Relaxed structures: CsSnF3

In CsSnF3, every Cs atom was replaced by K, Rb or Tl. Each began in the structure of CsSnF3, and the atoms and the lattice relaxed within its symmetry.

TlSnF3 (Pm-3m), unstable to distortion according to a learned potential, relaxed in PBEsol (ABINIT):
{"group": "Pm-3m", "cell": {"a": 4.631}, "sites": [["F", "3d", 0, 0, 0.5], ["Sn", "1a", 0, 0, 0], ["Tl", "1b", 0.5, 0.5, 0.5]]}

RbSnF3 (Pm-3m), held on the lattice of CsSnF3, relaxed in PBEsol (ABINIT):
{"group": "Pm-3m", "cell": {"a": 4.716}, "sites": [["F", "3d", 0, 0, 0.5], ["Rb", "1b", 0.5, 0.5, 0.5], ["Sn", "1a", 0, 0, 0]]}
